Relaxed structures: MgZnAl4O8

Hydrostatic pressure was applied to MgZnAl4O8. The atoms and the lattice relaxed at each pressure.

MgZnAl4O8 (F-43m), at 5 GPa, relaxed in PBE (VASP):
{"group": "F-43m", "cell": {"a": 8.102}, "sites": [["Al", "16e", 0.1257, 0.1257, 0.8743], ["Mg", "4b", 0, 0, 0.5], ["O", "16e", 0.1109, 0.1109, 0.1109], ["O", "16e", 0.1383, 0.1383, 0.6383], ["Zn", "4c", 0.25, 0.25, 0.25]]}

MgZnAl4O8 (F-43m), at 10 GPa, relaxed in PBE (VASP):
{"group": "F-43m", "cell": {"a": 8.04}, "sites": [["Al", "16e", 0.1257, 0.1257, 0.1257], ["Mg", "4b", 0, 0, 0.5], ["O", "16e", 0.111, 0.111, 0.889], ["O", "16e", 0.1381, 0.1381, 0.3619], ["Zn", "4d", 0.25, 0.25, 0.75]]}

MgZnAl4O8 (F-43m), at 20 GPa, relaxed in PBE (VASP):
{"group": "F-43m", "cell": {"a": 7.932}, "sites": [["Al", "16e", 0.1256, 0.1256, 0.8744], ["Mg", "4b", 0, 0, 0.5], ["O", "16e", 0.1114, 0.1114, 0.1114], ["O", "16e", 0.1377, 0.1377, 0.6377], ["Zn", "4c", 0.25, 0.25, 0.25]]}
